Relaxed structures: CsBr

In CsBr, every Br atom was replaced by H, Cl or I. Each began in the structure of CsBr, and the atoms and the lattice relaxed within its symmetry.

CsCl (Pm-3m), held on the lattice of CsBr, relaxed in PBE (VASP):
{"group": "Pm-3m", "cell": {"a": 4.394}, "sites": [["Cl", "1b", 0.5, 0.5, 0.5], ["Cs", "1a", 0, 0, 0]]}
